Relaxed structures: Sr2NbTiO6

Biaxial strain was applied to Sr2NbTiO6 in the (110) plane. Positive strain is tensile. The atoms and the rest of the lattice relaxed, so that the only stress is the imposed one.

Sr2NbTiO6 (P4/mmm), -3% biaxial strain in the (110) plane, relaxed in PBEsol (VASP):
{"group": "Cmmm", "cell": {"a": 5.437, "b": 5.736, "c": 7.678}, "sites": [["Nb", "2c", 0, 0.5, 0.5], ["O", "4e", 0.25, 0.25, 0], ["O", "4f", 0.25, 0.25, 0.5], ["O", "4l", 0, 0.5, 0.2474], ["Sr", "4k", 0, 0, 0.2359], ["Ti", "2b", 0, 0.5, 0]]}

Sr2NbTiO6 (P4/mmm), -1.5% biaxial strain in the (110) plane, relaxed in PBEsol (VASP):
{"group": "Cmmm", "cell": {"a": 5.521, "b": 5.67, "c": 7.797}, "sites": [["Nb", "2c", 0, 0.5, 0.5], ["O", "4e", 0.25, 0.25, 0], ["O", "4f", 0.25, 0.25, 0.5], ["O", "4l", 0, 0.5, 0.2478], ["Sr", "4k", 0, 0, 0.2353], ["Ti", "2b", 0, 0.5, 0]]}

Sr2NbTiO6 (P4/mmm), +1.5% biaxial strain in the (110) plane, relaxed in PBEsol (VASP):
{"group": "Cmmm", "cell": {"a": 5.543, "b": 5.689, "c": 8.035}, "sites": [["Nb", "2c", 0, 0.5, 0.5], ["O", "4e", 0.25, 0.25, 0], ["O", "4f", 0.25, 0.25, 0.5], ["O", "4l", 0, 0.5, 0.2489], ["Sr", "4k", 0, 0, 0.2337], ["Ti", "2b", 0, 0.5, 0]]}

Sr2NbTiO6 (P4/mmm), +3% biaxial strain in the (110) plane, relaxed in PBEsol (VASP):
{"group": "Cmmm", "cell": {"a": 5.483, "b": 5.773, "c": 8.153}, "sites": [["Nb", "2c", 0, 0.5, 0.5], ["O", "4e", 0.25, 0.25, 0], ["O", "4f", 0.25, 0.25, 0.5], ["O", "4l", 0, 0.5, 0.2496], ["Sr", "4k", 0, 0, 0.2329], ["Ti", "2b", 0, 0.5, 0]]}

Sr2NbTiO6 (P4/mmm), +3% biaxial strain in the (110) plane, other dimensions held, relaxed in PBEsol (VASP):
{"group": "Cmmm", "cell": {"a": 5.605, "b": 5.773, "c": 8.153}, "sites": [["Nb", "2c", 0, 0.5, 0.5], ["O", "4e", 0.25, 0.25, 0], ["O", "4f", 0.25, 0.25, 0.5], ["O", "4l", 0, 0.5, 0.2498], ["Sr", "4k", 0, 0, 0.2327], ["Ti", "2b", 0, 0.5, 0]]}
